Relaxed structures: TaC

One point defect at a time was put into TaC: Ta vacancy (site 1 of 3); Ta vacancy (site 2 of 3); C interstitial. The perfect cell has 36 atoms. Its lattice was held, and the atoms relaxed.

A neutral Ta vacancy (site 1 of 3) in TaC (P63mc), 36-atom cell, relaxed in PBEsol (VASP):
{"group": "P31m", "cell": {"a": 5.901, "c": 16.424}, "sites": [["C", "1a", 0, 0, 0.2966], ["C", "1a", 0, 0, 0.9615], ["C", "2b", "1/3", "2/3", 0.2908], ["C", "2b", "1/3", "2/3", 0.9614], ["C", "3c", 0, 0.333, 0.7928], ["C", "3c", 0, 0.3351, 0.4587], ["C", "3c", 0, 0.6447, 0.1226], ["C", "3c", 0, 0.6694, 0.6267], ["Ta", "1a", 0, 0, 0.8336], ["Ta", "2b", "1/3", "2/3", 0.163], ["Ta", "2b", "1/3", "2/3", 0.8335], ["Ta", "3c", 0, 0.3284, 0.3315], ["Ta", "3c", 0, 0.3357, 0.6662], ["Ta", "3c", 0, 0.6675, 0.0019], ["Ta", "3c", 0, 0.6678, 0.5018]]}

A neutral Ta vacancy (site 2 of 3) in TaC (P63mc), 36-atom cell, relaxed in PBEsol (VASP):
{"group": "P31m", "cell": {"a": 5.901, "c": 16.424}, "sites": [["C", "1a", 0, 0, 0.4837], ["C", "1a", 0, 0, 0.7881], ["C", "2b", "1/3", "2/3", 0.4562], ["C", "2b", "1/3", "2/3", 0.7951], ["C", "3c", 0, 0.3277, 0.1257], ["C", "3c", 0, 0.3411, 0.6269], ["C", "3c", 0, 0.6495, 0.2881], ["C", "3c", 0, 0.6729, 0.9592], ["Ta", "1a", 0, 0, 0.6598], ["Ta", "2b", "1/3", "2/3", 0.3273], ["Ta", "2b", "1/3", "2/3", 0.6694], ["Ta", "3c", 0, 0.3391, 0.0001], ["Ta", "3c", 0, 0.3403, 0.5026], ["Ta", "3c", 0, 0.663, 0.166], ["Ta", "3c", 0, 0.6713, 0.832]]}

A neutral C interstitial in TaC (P63mc), 36-atom cell, relaxed in PBEsol (VASP):
37
Lattice="-5.1107 -2.9506 0 0 5.9013 0 0 0 -16.4245" pbc="T T T"
C -5.094 -0.975 -15.797
C -1.72 -0.975 -15.797
C -3.407 1.983 -15.806
Ta -1.688 -0.902 -13.716
Ta -0.016 2.049 -13.716
Ta -3.407 2.104 -13.722
C -5.08 1.071 -13.11
C -1.734 1.071 -13.11
C -3.407 -1.829 -13.049
Ta -3.407 -1.853 -10.958
Ta -5.039 1.155 -11.035
Ta -1.775 1.155 -11.035
C -0.111 0.242 -10.369
C -1.593 3.192 -10.369
C -3.407 0.015 -10.15
C -3.407 1.364 -9.56
Ta -4.987 2.666 -8.356
Ta -1.827 2.666 -8.356
Ta -3.407 -0.142 -7.985
C -1.575 0.725 -7.506
C -3.407 3.709 -7.535
C -0.129 3.676 -7.506
Ta -5.086 0.784 -5.46
Ta -1.729 0.784 -5.46
Ta -3.407 3.806 -5.443
C -3.407 1.835 -4.8
C -0.028 1.783 -4.771
C -1.675 4.734 -4.771
Ta -5.109 -1.074 -2.702
Ta -3.407 1.895 -2.72
Ta -1.705 4.827 -2.702
C -3.407 -0.068 -2.108
C -1.702 2.865 -2.092
C -0.002 5.816 -2.092
Ta -3.407 0.013 -0.062
Ta -0.01 -0.002 -0.037
Ta -1.694 2.949 -0.037
